Relaxed structures: In3GaAs4

In In3GaAs4, every As atom was replaced by P or Sb. Each began in the structure of In3GaAs4, and the atoms and the lattice relaxed within its symmetry.

In3GaAs4 (Amm2), relaxed in r2SCAN:
{"group": "Amm2", "cell": {"a": 4.244, "b": 8.487, "c": 12.006}, "sites": [["As", "2a", 0, 0, 0.0001], ["As", "2a", 0, 0, 0.5095], ["As", "4e", 0.5, 0.2396, 0.7449], ["Ga", "2b", 0.5, 0, 0.6252], ["In", "2b", 0.5, 0, 0.1256], ["In", "4d", 0, 0.2493, 0.3749]]}

In3GaAs4 (Amm2), relaxed in r2SCAN+D3(BJ)-ATM:
{"group": "Amm2", "cell": {"a": 4.226, "b": 8.455, "c": 11.961}, "sites": [["As", "2a", 0, 0, 0.0001], ["As", "2a", 0, 0, 0.5096], ["As", "4e", 0.5, 0.2395, 0.7448], ["Ga", "2b", 0.5, 0, 0.6251], ["In", "2b", 0.5, 0, 0.1258], ["In", "4d", 0, 0.2492, 0.3749]]}

In3GaP4 (Amm2), relaxed in r2SCAN:
{"group": "Amm2", "cell": {"a": 4.095, "b": 8.197, "c": 11.603}, "sites": [["Ga", "2b", 0.5, 0, 0.6254], ["In", "2b", 0.5, 0, 0.1257], ["In", "4d", 0, 0.2493, 0.3749], ["P", "2a", 0, 0, 0.0001], ["P", "2a", 0, 0, 0.5101], ["P", "4e", 0.5, 0.239, 0.7445]]}

In3GaP4 (Amm2), relaxed in r2SCAN+D3(BJ)-ATM:
{"group": "Amm2", "cell": {"a": 4.079, "b": 8.168, "c": 11.562}, "sites": [["Ga", "2b", 0.5, 0, 0.6253], ["In", "2b", 0.5, 0, 0.1258], ["In", "4d", 0, 0.2491, 0.3749], ["P", "2a", 0, 0, 0], ["P", "2a", 0, 0, 0.5102], ["P", "4e", 0.5, 0.2389, 0.7444]]}

In3GaSb4 (Amm2), relaxed in r2SCAN:
{"group": "Amm2", "cell": {"a": 4.562, "b": 9.134, "c": 12.913}, "sites": [["Ga", "2b", 0.5, 0, 0.6249], ["In", "2b", 0.5, 0, 0.1259], ["In", "4d", 0, 0.249, 0.375], ["Sb", "2a", 0, 0, 0.5084], ["Sb", "2a", 0, 0, 0.9999], ["Sb", "4e", 0.5, 0.2409, 0.7455]]}

In3GaSb4 (Amm2), relaxed in r2SCAN+D3(BJ)-ATM:
{"group": "Amm2", "cell": {"a": 4.544, "b": 9.092, "c": 12.852}, "sites": [["Ga", "2b", 0.5, 0, 0.6248], ["In", "2b", 0.5, 0, 0.1259], ["In", "4d", 0, 0.2488, 0.3749], ["Sb", "2a", 0, 0, 0.5085], ["Sb", "2a", 0, 0, 0.9999], ["Sb", "4e", 0.5, 0.2407, 0.7455]]}

In3GaP4 (Amm2), held on the lattice of In3GaAs4, relaxed in r2SCAN:
{"group": "Amm2", "cell": {"a": 4.244, "b": 8.487, "c": 12.006}, "sites": [["Ga", "2b", 0.5, 0, 0.6262], ["In", "2b", 0.5, 0, 0.1248], ["In", "4d", 0, 0.2494, 0.8749], ["P", "2a", 0, 0, 0.0002], ["P", "2a", 0, 0, 0.5093], ["P", "4e", 0.5, 0.2399, 0.7449]]}

In3GaP4 (Amm2), held on the lattice of In3GaAs4, relaxed in r2SCAN+D3(BJ)-ATM:
{"group": "Amm2", "cell": {"a": 4.226, "b": 8.455, "c": 11.961}, "sites": [["Ga", "2b", 0.5, 0, 0.6261], ["In", "2b", 0.5, 0, 0.1249], ["In", "4d", 0, 0.2495, 0.8749], ["P", "2a", 0, 0, 0.0002], ["P", "2a", 0, 0, 0.5094], ["P", "4e", 0.5, 0.2398, 0.7448]]}
